Relaxed structures: C4H10

Biaxial strain was applied to C4H10 in the (001) plane. Positive strain is tensile. The atoms and the rest of the lattice relaxed, so that the only stress is the imposed one.

C4H10 (P21/c), relaxed in rVV10 (VASP) (doubtful: two programs disagree under rVV10):
{"group": "P2_1/c", "cell": {"a": 5.551, "b": 5.02, "c": 7.516, "beta": 104.81}, "sites": [["C", "4e", 0.1339, 0.5157, 0.5591], ["C", "4e", 0.2771, 0.2479, 0.0943], ["H", "4e", 0.1297, 0.6079, 0.6916], ["H", "4e", 0.1813, 0.107, 0.6617], ["H", "4e", 0.2344, 0.6575, 0.4923], ["H", "4e", 0.2945, 0.1623, 0.4648], ["H", "4e", 0.4659, 0.2197, 0.183]]}

C4H10 (P21/c), -1.2% biaxial strain in the (001) plane, relaxed in HSE06+D3 (VASP) (doubtful: two programs disagree under rVV10):
{"group": "P2_1/c", "cell": {"a": 5.562, "b": 5.056, "c": 7.827, "beta": 104.86}, "sites": [["C", "4e", 0.1314, 0.5144, 0.5585], ["C", "4e", 0.2725, 0.2452, 0.0931], ["H", "4e", 0.1231, 0.6039, 0.6844], ["H", "4e", 0.1759, 0.1111, 0.6557], ["H", "4e", 0.2344, 0.655, 0.4979], ["H", "4e", 0.293, 0.1663, 0.4703], ["H", "4e", 0.4585, 0.2176, 0.1798]]}

C4H10 (P21/c), -1.2% biaxial strain in the (001) plane, relaxed in rVV10 (VASP) (doubtful: two programs disagree under rVV10):
{"group": "P2_1/c", "cell": {"a": 5.488, "b": 4.961, "c": 7.557, "beta": 104.15}, "sites": [["C", "4e", 0.1342, 0.5163, 0.5591], ["C", "4e", 0.2787, 0.25, 0.0947], ["H", "4e", 0.1264, 0.6096, 0.6901], ["H", "4e", 0.1806, 0.1033, 0.6615], ["H", "4e", 0.2372, 0.66, 0.4933], ["H", "4e", 0.299, 0.1588, 0.4665], ["H", "4e", 0.468, 0.2211, 0.1829]]}

C4H10 (P21/c), -1.2% biaxial strain in the (001) plane, relaxed in r2SCAN+D3(BJ) (our DFT code) (doubtful: two programs disagree under rVV10):
{"group": "P2_1/c", "cell": {"a": 5.557, "b": 5.007, "c": 7.675, "beta": 105.07}, "sites": [["C", "4e", 0.1325, 0.5156, 0.5589], ["C", "4e", 0.2741, 0.2471, 0.0937], ["H", "4e", 0.126, 0.6066, 0.6875], ["H", "4e", 0.1769, 0.1078, 0.657], ["H", "4e", 0.2335, 0.6574, 0.4956], ["H", "4e", 0.2933, 0.1649, 0.4679], ["H", "4e", 0.4607, 0.2203, 0.1823]]}

C4H10 (P21/c), -2.4% biaxial strain in the (001) plane, relaxed in HSE06+D3 (VASP) (doubtful: two programs disagree under rVV10):
{"group": "P2_1/c", "cell": {"a": 5.494, "b": 4.994, "c": 7.858, "beta": 104.07}, "sites": [["C", "4e", 0.1315, 0.5159, 0.5582], ["C", "4e", 0.2756, 0.2455, 0.0927], ["H", "4e", 0.1194, 0.6058, 0.6831], ["H", "4e", 0.1778, 0.1082, 0.6552], ["H", "4e", 0.236, 0.6593, 0.4982], ["H", "4e", 0.299, 0.1653, 0.4708], ["H", "4e", 0.4621, 0.2161, 0.1786]]}

C4H10 (P21/c), -2.4% biaxial strain in the (001) plane, relaxed in rVV10 (VASP) (doubtful: two programs disagree under rVV10):
{"group": "P2_1/c", "cell": {"a": 5.421, "b": 4.9, "c": 7.608, "beta": 103.52}, "sites": [["C", "4e", 0.1341, 0.5175, 0.5594], ["C", "4e", 0.2813, 0.2492, 0.5956], ["H", "4e", 0.1215, 0.6114, 0.6889], ["H", "4e", 0.181, 0.1001, 0.6614], ["H", "4e", 0.2396, 0.6639, 0.4952], ["H", "4e", 0.3054, 0.1571, 0.4689], ["H", "4e", 0.4708, 0.2204, 0.1837]]}

C4H10 (P21/c), -2.4% biaxial strain in the (001) plane, relaxed in r2SCAN+D3(BJ) (our DFT code) (doubtful: two programs disagree under rVV10):
{"group": "P2_1/c", "cell": {"a": 5.489, "b": 4.946, "c": 7.717, "beta": 104.38}, "sites": [["C", "4e", 0.1326, 0.517, 0.5589], ["C", "4e", 0.2774, 0.2475, 0.0938], ["H", "4e", 0.1218, 0.6082, 0.6862], ["H", "4e", 0.1787, 0.1046, 0.6563], ["H", "4e", 0.2354, 0.6619, 0.4968], ["H", "4e", 0.3001, 0.1641, 0.4691], ["H", "4e", 0.4643, 0.2188, 0.1819]]}

C4H10 (P21/c), -3.6% biaxial strain in the (001) plane, relaxed in HSE06+D3 (VASP) (doubtful: two programs disagree under rVV10):
{"group": "P2_1/c", "cell": {"a": 5.426, "b": 4.933, "c": 7.918, "beta": 103.59}, "sites": [["C", "4e", 0.1319, 0.5168, 0.5582], ["C", "4e", 0.2771, 0.2475, 0.0946], ["H", "4e", 0.1165, 0.6098, 0.6809], ["H", "4e", 0.1767, 0.106, 0.6573], ["H", "4e", 0.2394, 0.6608, 0.4986], ["H", "4e", 0.3027, 0.1598, 0.4746], ["H", "4e", 0.4645, 0.2169, 0.1797]]}

C4H10 (P21/c), -3.6% biaxial strain in the (001) plane, relaxed in rVV10 (VASP) (doubtful: two programs disagree under rVV10):
{"group": "P2_1/c", "cell": {"a": 5.354, "b": 4.84, "c": 7.682, "beta": 103.02}, "sites": [["C", "4e", 0.1351, 0.5167, 0.5587], ["C", "4e", 0.2797, 0.2433, 0.5973], ["H", "4e", 0.1217, 0.6159, 0.6855], ["H", "4e", 0.1752, 0.0965, 0.6636], ["H", "4e", 0.2451, 0.6606, 0.494], ["H", "4e", 0.3045, 0.1459, 0.4731], ["H", "4e", 0.4707, 0.2273, 0.1842]]}

C4H10 (P21/c), -3.6% biaxial strain in the (001) plane, relaxed in r2SCAN+D3(BJ) (our DFT code) (doubtful: two programs disagree under rVV10):
{"group": "P2_1/c", "cell": {"a": 5.421, "b": 4.886, "c": 7.764, "beta": 103.91}, "sites": [["C", "4e", 0.1325, 0.518, 0.5597], ["C", "4e", 0.2803, 0.2485, 0.0946], ["H", "4e", 0.1166, 0.6086, 0.6857], ["H", "4e", 0.1797, 0.1006, 0.6557], ["H", "4e", 0.2378, 0.6665, 0.4999], ["H", "4e", 0.3065, 0.1631, 0.471], ["H", "4e", 0.4677, 0.2186, 0.1828]]}

C4H10 (P21/c), -3.6% biaxial strain in the (001) plane, other dimensions held, relaxed in HSE06+D3 (VASP) (doubtful: two programs disagree under rVV10):
{"group": "P2_1/c", "cell": {"a": 5.427, "b": 4.933, "c": 7.754, "beta": 104.81}, "sites": [["C", "4e", 0.1339, 0.5142, 0.5598], ["C", "4e", 0.2763, 0.2476, 0.5956], ["H", "4e", 0.1234, 0.6063, 0.6863], ["H", "4e", 0.1751, 0.1016, 0.658], ["H", "4e", 0.2415, 0.6573, 0.4996], ["H", "4e", 0.2981, 0.1566, 0.472], ["H", "4e", 0.4662, 0.2257, 0.1839]]}

C4H10 (P21/c), -3.6% biaxial strain in the (001) plane, other dimensions held, relaxed in rVV10 (VASP) (doubtful: two programs disagree under rVV10):
{"group": "P2_1/c", "cell": {"a": 5.354, "b": 4.84, "c": 7.495, "beta": 104.32}, "sites": [["C", "4e", 0.1367, 0.5159, 0.5609], ["C", "4e", 0.2827, 0.2425, 0.5975], ["H", "4e", 0.1263, 0.611, 0.6926], ["H", "4e", 0.1805, 0.0934, 0.6642], ["H", "4e", 0.2446, 0.6628, 0.4965], ["H", "4e", 0.3033, 0.1489, 0.4684], ["H", "4e", 0.4765, 0.2292, 0.1872]]}

C4H10 (P21/c), -3.6% biaxial strain in the (001) plane, other dimensions held, relaxed in r2SCAN+D3(BJ) (our DFT code) (doubtful: two programs disagree under rVV10):
{"group": "P2_1/c", "cell": {"a": 5.422, "b": 4.886, "c": 7.635, "beta": 105.21}, "sites": [["C", "4e", 0.1348, 0.516, 0.5608], ["C", "4e", 0.2797, 0.2472, 0.5963], ["H", "4e", 0.1247, 0.6077, 0.6896], ["H", "4e", 0.1791, 0.0984, 0.6587], ["H", "4e", 0.24, 0.6622, 0.4994], ["H", "4e", 0.3007, 0.1579, 0.4699], ["H", "4e", 0.4703, 0.2255, 0.1865]]}
